Computed properties of LaYFe2CSi2 (Cm)

This crystal was built from Y2Fe2CSi2 (C2/m) by replacing 50% of the Y by La in an ordered pattern.

Method
Our DFT code relaxed the cell in r2SCAN, with our DFT code's soft PAW datasets, plane waves to 500 eV, Gaussian smearing of 0.1 eV. A copy was also relaxed with the hybrid HSE06 (our DFT code) and PBEsol (our DFT code).

Computing times, on virtual CPUs of a shared AMD EPYC server
Method | k-points | One run
r2SCAN (our DFT code) | 10×10×7 | 2.8 min on 1 CPU
PBEsol (our DFT code) | 10×10×7 | 1.7 min on 1 CPU
OFR2 (VASP) | 10×10×7 | not given
SCAN (GPAW) | 10×10×7 | not given
HISS (our DFT code) | 8×8×6 | 1.9 min on 6 CPUs
HSE06 (our DFT code) | 8×8×6 | 2.3 min on 6 CPUs
One run is the wall time to compute the 7-atom cell from scratch, at fixed geometry with those k-points, plus any analysis of its bands, orbitals and charges, which differs between methods.

The properties listed below are for a state with no moment on Fe. The formation energy's elemental references include diamond-cubic C. HSE06 tends to make a metal's bands too wide and its moments too large, so a GGA is often nearer to measurement. The density of states is a broadened average over interpolated bands, and can be 20% or more from the value at the Fermi level itself.

Structure
The crystal is monoclinic (Cm). Its primitive cell in fractional coordinates:
a, b, c = 5.734, 5.734, 6.943 Å; α, β, γ = 125.89°, 125.89°, 40.53°
C 0.0039 0.0039 0.0129
Si 0.1787 0.1787 0.7411
Si 0.8219 0.8219 0.2564
Fe 0.1958 0.1958 0.0888
Fe 0.8068 0.8068 0.9162
La 0.4404 0.4404 0.6961
Y 0.5526 0.5526 0.2886

Properties
Property | r2SCAN | HSE06 | PBEsol
Formation energy (eV/atom) | −0.540 | −0.276 | −0.694
Volume per atom (Å³) | 16.55 | 16.20 | 15.97
Bulk modulus (GPa) | 106 | 111 | 114
Density of states within 0.4 eV of E_F (states/eV per atom) | 0.46 | 0.29 | 0.52
Shear modulus (GPa) | 66 | 74 | 68
Debye temperature from elasticity (K) | 436 | 457 | 441

It has no band gap in r2SCAN. It has none in HISS or HSE06 either.

Stability
At 0 K, PBEsol finds no imaginary vibration at the zone centre. Its r2SCAN energy of mixing from Y2Fe2CSi2 and La2Fe2CSi2 in the C2/m structure is +30 meV/atom.